Relaxed structures: ScLuO3

The Lu and Sc atoms of ScLuO3 were arranged in different patterns on the sites that they share. All patterns used one cell of 20 atoms with 8 of these sites, and the atoms and the lattice relaxed.

ScLuO3 (R32), relaxed in r2SCAN (VASP):
{"group": "R32", "cell": {"a": 5.507, "c": 14.549}, "sites": [["Lu", "6c", 0, 0, 0.3923], ["O", "9d", 0, 0.7148, 0], ["O", "9e", 0, 0.3083, 0.5], ["Sc", "6c", 0, 0, 0.1053]]}

ScLuO3 (R3c), relaxed in r2SCAN (VASP):
{"group": "R3c", "cell": {"a": 5.501, "c": 14.469}, "sites": [["Lu", "6a", 0, 0, 0.1103], ["O", "18b", 0.0245, 0.3074, 0.4982], ["Sc", "6a", 0, 0, 0.3953]]}

ScLuO3 (R3c), relaxed in PBE (VASP):
{"group": "R3c", "cell": {"a": 5.532, "c": 14.596}, "sites": [["Lu", "6a", 0, 0, 0.3899], ["O", "18b", 0.0499, 0.3585, 0.1683], ["Sc", "6a", 0, 0, 0.105]]}

ScLuO3 (R3), relaxed in PBE (VASP):
{"group": "R3", "cell": {"a": 5.527, "c": 29.343}, "sites": [["Lu", "3a", 0, 0, 0.3046], ["Lu", "3a", 0, 0, 0.4447], ["Lu", "3a", 0, 0, 0.5554], ["Lu", "3a", 0, 0, 0.8053], ["O", "9b", 0.0141, 0.7104, 0.7484], ["O", "9b", 0.0447, 0.3584, 0.167], ["O", "9b", 0.0489, 0.3624, 0.6667], ["O", "9b", 0.0491, 0.6908, 0.9164], ["Sc", "3a", 0, 0, 0.0512], ["Sc", "3a", 0, 0, 0.1976], ["Sc", "3a", 0, 0, 0.6982], ["Sc", "3a", 0, 0, 0.9478]]}

ScLuO3 (R-3), relaxed in r2SCAN (VASP):
{"group": "R-3", "cell": {"a": 5.504, "c": 14.649}, "sites": [["Lu", "6c", 0, 0, 0.3597], ["O", "18f", 0.0143, 0.7108, 0.7521], ["Sc", "6c", 0, 0, 0.1467]]}

ScLuO3 (R-3), relaxed in PBE (VASP):
{"group": "R-3", "cell": {"a": 5.522, "c": 14.709}, "sites": [["Lu", "6c", 0, 0, 0.36], ["O", "18f", 0.0148, 0.7107, 0.7523], ["Sc", "6c", 0, 0, 0.1465]]}
